Relaxed structures: WMoSeTe3

In WMoSeTe3, one Mo atom in 6 (site 1 of 2) was replaced by Fe or Bi. All runs used one cell of 36 atoms, in which the atoms and the lattice relaxed.

Fe substituting for Mo (site 1 of 2) in WMoSeTe3 (P3m1), 1 in 6, spin-polarized, relaxed in r2SCAN+rVV10:
{"group": "P31m", "cell": {"a": 6.012, "c": 27.892}, "sites": [["Fe", "1a", 0, 0, 0.4995], ["Mo", "2b", "1/3", "2/3", 0.4995], ["Mo", "3c", 0, 0.3339, 0.7557], ["Se", "3c", 0, 0.3333, 0.057], ["Se", "3c", 0, 0.3333, 0.9417], ["Te", "1a", 0, 0, 0.1778], ["Te", "1a", 0, 0, 0.3082], ["Te", "1a", 0, 0, 0.6906], ["Te", "1a", 0, 0, 0.8209], ["Te", "2b", "1/3", "2/3", 0.1775], ["Te", "2b", "1/3", "2/3", 0.3087], ["Te", "2b", "1/3", "2/3", 0.6902], ["Te", "2b", "1/3", "2/3", 0.821], ["Te", "3c", 0, 0.3227, 0.4354], ["Te", "3c", 0, 0.3227, 0.5635], ["W", "1a", 0, 0, 0.9994], ["W", "2b", "1/3", "2/3", 0.9994], ["W", "3c", 0, 0.3344, 0.2431]]}

Fe substituting for Mo (site 1 of 2) in WMoSeTe3 (P3m1), 1 in 6, spin-polarized, relaxed in rVV10:
{"group": "P31m", "cell": {"a": 6.111, "c": 27.944}, "sites": [["Fe", "1a", 0, 0, 0.4995], ["Mo", "2b", "1/3", "2/3", 0.4995], ["Mo", "3c", 0, 0.3341, 0.7558], ["Se", "3c", 0, 0.3333, 0.0579], ["Se", "3c", 0, 0.3333, 0.9408], ["Te", "1a", 0, 0, 0.1768], ["Te", "1a", 0, 0, 0.309], ["Te", "1a", 0, 0, 0.6899], ["Te", "1a", 0, 0, 0.8219], ["Te", "2b", "1/3", "2/3", 0.1763], ["Te", "2b", "1/3", "2/3", 0.3098], ["Te", "2b", "1/3", "2/3", 0.6893], ["Te", "2b", "1/3", "2/3", 0.8221], ["Te", "3c", 0, 0.3207, 0.435], ["Te", "3c", 0, 0.3209, 0.5641], ["W", "1a", 0, 0, 0.9993], ["W", "2b", "1/3", "2/3", 0.9993], ["W", "3c", 0, 0.3351, 0.243]]}

Bi substituting for Mo (site 1 of 2) in WMoSeTe3 (P3m1), 1 in 6, relaxed in r2SCAN+rVV10:
{"group": "P31m", "cell": {"a": 6.101, "c": 27.983}, "sites": [["Bi", "1a", 0, 0, 0.4996], ["Mo", "2b", "1/3", "2/3", 0.4996], ["Mo", "3c", 0, 0.3323, 0.7581], ["Se", "3c", 0, 0.3333, 0.9424], ["Se", "3c", 0, 0.3334, 0.0563], ["Te", "1a", 0, 0, 0.1758], ["Te", "1a", 0, 0, 0.3057], ["Te", "1a", 0, 0, 0.6932], ["Te", "1a", 0, 0, 0.8226], ["Te", "2b", "1/3", "2/3", 0.1762], ["Te", "2b", "1/3", "2/3", 0.3048], ["Te", "2b", "1/3", "2/3", 0.694], ["Te", "2b", "1/3", "2/3", 0.8224], ["Te", "3c", 0, 0.3766, 0.5691], ["Te", "3c", 0, 0.3766, 0.4302], ["W", "1a", 0, 0, 0.9993], ["W", "2b", "1/3", "2/3", 0.9993], ["W", "3c", 0, 0.3317, 0.2406]]}

Bi substituting for Mo (site 1 of 2) in WMoSeTe3 (P3m1), 1 in 6, relaxed in rVV10:
{"group": "P31m", "cell": {"a": 6.206, "c": 28.039}, "sites": [["Bi", "1a", 0, 0, 0.4996], ["Mo", "2b", "1/3", "2/3", 0.4998], ["Mo", "3c", 0, 0.3318, 0.7583], ["Se", "3c", 0, 0.3334, 0.9414], ["Se", "3c", 0, 0.3334, 0.057], ["Te", "1a", 0, 0, 0.1744], ["Te", "1a", 0, 0, 0.3067], ["Te", "1a", 0, 0, 0.6924], ["Te", "1a", 0, 0, 0.8238], ["Te", "2b", "1/3", "2/3", 0.1751], ["Te", "2b", "1/3", "2/3", 0.3054], ["Te", "2b", "1/3", "2/3", 0.6934], ["Te", "2b", "1/3", "2/3", 0.8235], ["Te", "3c", 0, 0.3766, 0.5702], ["Te", "3c", 0, 0.3771, 0.4292], ["W", "1a", 0, 0, 0.9992], ["W", "2b", "1/3", "2/3", 0.9992], ["W", "3c", 0, 0.3307, 0.2404]]}
